Relaxed structures: InAlPAs

Films of InAlPAs with (11-20) faces were cut to different thicknesses. Each has the bulk's composition, and bare surfaces. Indices refer to the conventional cell of the ordered crystal (R3m). The in-plane lattice was held at the bulk's, and all atoms relaxed.

The (11-20) surface of InAlPAs (R3m), 4.0 Å film, relaxed in LDA (GPAW):
8
Lattice="7.0291 -0.0013 0 -2.3196 6.6 0 0 0 15.0239" pbc="T T F"
As 3.247 0.073 6.1
P 5.764 3.486 6.456
Al -0.959 5.657 7.231
In 3.704 2.331 7.253
Al 0.201 2.357 7.793
In 2.544 5.631 7.77
P 6.924 0.186 8.568
As 2.087 3.373 8.924

The (11-20) surface of InAlPAs (R3m), 6.1 Å film, relaxed in LDA (GPAW):
12
Lattice="7.0291 -0.0013 0 -2.3196 6.6 0 0 0 17.0478" pbc="T T F"
As 1.128 6.487 6.137
P -1.069 3.378 6.434
In 3.712 2.358 6.776
Al -0.989 5.644 6.967
P 6.954 0.176 8.524
Al -0.232 2.617 8.524
As 2.098 3.365 8.524
In 2.186 5.952 8.524
Al -0.989 5.644 10.081
In 3.712 2.358 10.272
P -1.069 3.378 10.614
As 1.128 6.487 10.911

The (11-20) surface of InAlPAs (R3m), 8.1 Å film, relaxed in LDA (GPAW):
16
Lattice="7.0291 -0.0013 0 -2.3196 6.6 0 0 0 19.0717" pbc="T T F"
As 1.105 6.499 6.029
P -1.076 3.373 6.51
In 3.735 2.291 6.913
Al -0.908 5.63 7.075
In 2.305 5.879 8.277
Al -0.16 2.555 8.502
P -0.025 0.139 8.561
As 2.157 3.331 8.632
As 3.317 0.031 10.439
P -1.184 3.439 10.511
Al -1.32 5.855 10.57
In 3.465 2.579 10.795
Al 0.252 2.33 11.996
In 2.575 5.591 12.158
P 0.084 0.073 12.562
As 2.265 3.199 13.043

The (11-20) surface of InAlPAs (R3m), 10.1 Å film, relaxed in LDA (GPAW):
20
Lattice="7.0291 -0.0013 0 -2.3196 6.6 0 0 0 21.0956" pbc="T T F"
As 1.139 6.448 6.071
P -1.034 3.361 6.525
In 3.78 2.269 6.825
Al -0.897 5.615 7.096
In 2.298 5.878 8.366
Al -0.145 2.549 8.54
As 2.159 3.322 8.475
P -0.019 0.133 8.59
In 3.499 2.571 10.548
P -1.137 3.404 10.548
Al -1.292 5.822 10.548
As 1.044 6.593 10.548
P -0.019 0.133 12.505
Al -0.145 2.549 12.555
As 2.159 3.322 12.62
In 2.298 5.878 12.73
Al -0.897 5.615 13.999
In 3.78 2.269 14.271
P -1.034 3.361 14.57
As 1.139 6.448 15.025
